Pr5Ni6In11 (Cmmm)

The starting structure is Materials Project mp-616210.

Method
VASP relaxed the atoms and the lattice in PBE, with PBE PAW potentials (Ni_pv, In_d, Pr_3), a 520 eV cutoff, Gaussian smearing of 0.1 eV and 3×3×6 k-points along the computed cell's own vectors. The spins are collinear and spin–orbit coupling is left out, so no moment has an orbital part. An atom's moment is the part within a sphere round it, so the atoms' moments needn't add up to the cell's.

Computing times, on virtual CPUs of a shared Intel Xeon server
Method | k-points | Work | Runs | Total CPU time
PBE (VASP) | 3×3×6 | 1 cell of 22 atoms, relaxed | 5 | 11 h
A total includes any relaxation, mostly from another method's geometry, and further runs for band edges, spin states, other properties or references, whose cells and meshes can differ.

The 4f electrons of Pr are frozen in the core, as in Pr³⁺, so no computed moment includes theirs. By Hund's rules the free ion has 3.2 μB, from spin and orbit together, and a crystal's field can lower that. The PBE formation energy is against the pure elements, each relaxed by the same method, and has no fitted corrections. In a test on known compounds, such values lay typically 0.05 eV per atom from measured enthalpies, and over 0.18 in one case of ten. It doesn't show whether the crystal is stable against other compounds.

Results
Property | Method and value
Net spin moment of the 22-atom cell, without the 4f electrons of Pr | PBE gives 0.00 μB
Formation energy | PBE gives −0.419 eV/atom
Volume | PBE gives 21.89 Å³ per atom

In PBE the state given has no atom with a moment of 0.1 μB or more, and no gap or one of under 0.1 eV. Its spins started with sizes of 1.5 μB on Ni. The crystal was first relaxed from a start with parallel spins, and two other patterns of signs were then tried at that geometry. Both ended with much the same moments as the first. An order that wasn't tried may lie lower. The relaxation kept the symmetry of the atoms and their starting spins. Any distortions of under 0.02 Å were then averaged out.

Structure
The crystal is orthorhombic, Cmmm (No. 65), with a = 14.727 Å, b = 14.730 Å, c = 4.441 Å. These and the sites are of the conventional cell, and the computed one has 22 atoms.

Element | Site | Position | Spin moment in PBE, without the 4f electrons of Pr (μB)
Ni | 4h | 0.0935, 0, 1/2 | 0.00
Ni | 8p | 0.3621, 0.0830, 0 | 0.00
In | 4i | 0, 0.3058, 0 | 0.00
In | 4h | 0.2745, 0, 1/2 | 0.00
In | 8q | 0.1562, 0.3080, 1/2 | 0.00
In | 4j | 0, 0.1603, 1/2 | 0.00
In | 2a | 0, 0, 0 | 0.00
Pr | 8p | 0.1728, 0.1373, 0 | 0.00
Pr | 2c | 0, 1/2, 1/2 | 0.00